Relaxed structures: BaCoO3

Films of BaCoO3 with (100) faces were cut to different thicknesses. Each has the bulk's composition, and bare surfaces. Indices refer to the conventional cell of the ordered crystal (Cmcm). The in-plane lattice was held at the bulk's, and all atoms relaxed.

The (100) surface of BaCoO3 (Cmcm), 5.7 Å film, spin-polarized, relaxed in r2SCAN:
20
Lattice="5.2278 0 0 0 9.7969 0 0 0 18.2639" pbc="T T F"
O 0 7.348 6.81
O 2.614 7.348 6.81
Ba 1.307 0.273 7.658
Ba 3.921 4.626 7.658
O 1.307 5.084 8.048
Co 1.307 6.893 7.98
Co 3.921 7.802 7.98
O 3.921 9.611 8.048
O 0 2.449 9.041
O 2.614 2.449 9.041
O 0 7.348 9.223
O 2.614 7.348 9.223
O 1.307 0.185 10.216
O 3.921 4.713 10.216
Co 1.307 1.995 10.284
Co 3.921 2.904 10.284
Ba 1.307 5.171 10.606
Ba 3.921 9.524 10.606
O 0 2.449 11.454
O 2.614 2.449 11.454

The (100) surface of BaCoO3 (Cmcm), 5.7 Å film, spin-polarized, relaxed in PBEsol (doubtful):
20
Lattice="5.2776 0 0 0 9.5513 0 0 0 18.2639" pbc="T T F"
O 0 7.163 6.832
O 2.639 7.163 6.832
Ba 1.319 0.276 7.696
Ba 3.958 4.5 7.696
Co 1.319 6.746 7.992
Co 3.958 7.581 7.992
O 1.319 4.947 8.059
O 3.958 9.38 8.059
O 0 2.388 9.044
O 2.639 2.388 9.044
O 0 7.163 9.22
O 2.639 7.163 9.22
O 1.319 0.171 10.205
O 3.958 4.604 10.205
Co 1.319 1.971 10.272
Co 3.958 2.805 10.272
Ba 1.319 5.052 10.568
Ba 3.958 9.275 10.568
O 0 2.388 11.432
O 2.639 2.388 11.432

The (100) surface of BaCoO3 (Cmcm), 5.7 Å film, spin-polarized, relaxed in r2SCAN+rVV10:
20
Lattice="5.2316 0 0 0 9.5866 0 0 0 18.2639" pbc="T T F"
O 0 7.19 6.741
O 2.616 7.19 6.741
Ba 1.308 0.309 7.685
Ba 3.924 4.485 7.685
Co 1.308 6.734 7.907
Co 3.924 7.646 7.907
O 1.308 4.929 8.003
O 3.924 9.451 8.003
O 0 2.397 9.114
O 2.616 2.397 9.114
O 0 7.19 9.15
O 2.616 7.19 9.15
O 1.308 0.136 10.261
O 3.924 4.657 10.261
Co 1.308 1.94 10.357
Co 3.924 2.853 10.357
Ba 1.308 5.102 10.579
Ba 3.924 9.278 10.579
O 0 2.397 11.523
O 2.616 2.397 11.523

The (100) surface of BaCoO3 (Cmcm), 11.4 Å film, spin-polarized, relaxed in r2SCAN:
40
Lattice="5.2278 0 0 0 9.7969 0 0 0 23.9616" pbc="T T F"
O 0 7.348 6.491
O 2.614 7.348 6.491
Co 1.307 6.858 7.642
Co 3.921 7.838 7.642
Ba 1.307 0.268 7.734
Ba 3.921 4.631 7.734
O 1.307 5.07 7.829
O 3.921 9.625 7.829
O 0 7.348 8.887
O 2.614 7.348 8.887
O 0 2.449 9.138
O 2.614 2.449 9.138
O 1.307 0.231 10.396
Co 1.307 2.043 10.363
Co 3.921 2.855 10.363
O 3.921 4.668 10.396
Ba 1.307 5.63 10.6
Ba 3.921 9.066 10.6
O 0 2.449 11.589
O 2.614 2.449 11.589
O 0 7.348 12.373
O 2.614 7.348 12.373
Ba 1.307 0.731 13.361
Ba 3.921 4.167 13.361
O 1.307 5.129 13.566
Co 1.307 6.942 13.599
Co 3.921 7.754 13.599
O 3.921 9.566 13.566
O 0 7.348 14.823
O 2.614 7.348 14.823
O 0 2.449 15.075
O 2.614 2.449 15.075
O 1.307 0.172 16.132
O 3.921 4.726 16.132
Ba 1.307 5.166 16.228
Ba 3.921 9.529 16.228
Co 1.307 1.959 16.32
Co 3.921 2.939 16.32
O 0 2.449 17.471
O 2.614 2.449 17.471

The (100) surface of BaCoO3 (Cmcm), 11.4 Å film, spin-polarized, relaxed in PBEsol (doubtful):
40
Lattice="5.2776 0 0 0 9.5513 0 0 0 23.9616" pbc="T T F"
O 0 7.163 6.606
O 2.639 7.163 6.606
Co 1.319 6.697 7.741
Co 3.958 7.63 7.741
Ba 1.319 0.316 7.926
Ba 3.958 4.46 7.926
O 1.319 4.954 7.955
O 3.958 9.373 7.955
O 0 7.163 8.963
O 2.639 7.163 8.963
O 0 2.388 9.164
O 2.639 2.388 9.164
Co 1.319 2.123 10.383
Co 3.958 2.653 10.383
O 1.319 0.314 10.466
O 3.958 4.462 10.466
Ba 1.319 5.491 10.715
Ba 3.958 8.836 10.715
O 0 2.388 11.607
O 2.639 2.388 11.607
O 0 7.163 12.355
O 2.639 7.163 12.355
Ba 1.319 0.715 13.247
Ba 3.958 4.06 13.247
O 1.319 5.089 13.495
O 3.958 9.238 13.495
Co 1.319 6.898 13.579
Co 3.958 7.429 13.579
O 0 7.163 14.797
O 2.639 7.163 14.797
O 0 2.388 14.998
O 2.639 2.388 14.998
O 1.319 0.178 16.007
O 3.958 4.597 16.007
Ba 1.319 5.092 16.036
Ba 3.958 9.235 16.036
Co 1.319 1.921 16.221
Co 3.958 2.855 16.221
O 0 2.388 17.355
O 2.639 2.388 17.355

The (100) surface of BaCoO3 (Cmcm), 11.4 Å film, spin-polarized, relaxed in r2SCAN+rVV10:
40
Lattice="5.2316 0 0 0 9.5866 0 0 0 23.9616" pbc="T T F"
O 0 7.19 6.482
O 2.616 7.19 6.482
Co 1.308 6.699 7.631
Co 3.924 7.681 7.631
Ba 1.308 0.282 7.74
Ba 3.924 4.511 7.74
O 1.308 4.919 7.815
O 3.924 9.461 7.815
O 0 7.19 8.873
O 2.616 7.19 8.873
O 0 2.397 9.162
O 2.616 2.397 9.162
O 1.308 0.19 10.411
Co 1.308 1.997 10.386
Co 3.924 2.796 10.386
O 3.924 4.603 10.411
Ba 1.308 5.487 10.595
Ba 3.924 8.892 10.595
O 0 2.397 11.611
O 2.616 2.397 11.611
O 0 7.19 12.35
O 2.616 7.19 12.35
Ba 1.308 0.694 13.367
Ba 3.924 4.099 13.367
O 1.308 4.983 13.55
Co 1.308 6.791 13.575
Co 3.924 7.589 13.575
O 3.924 9.397 13.55
O 0 7.19 14.8
O 2.616 7.19 14.8
O 0 2.397 15.088
O 2.616 2.397 15.088
O 1.308 0.125 16.147
O 3.924 4.668 16.147
Ba 1.308 5.075 16.221
Ba 3.924 9.305 16.221
Co 1.308 1.906 16.33
Co 3.924 2.887 16.33
O 0 2.397 17.48
O 2.616 2.397 17.48
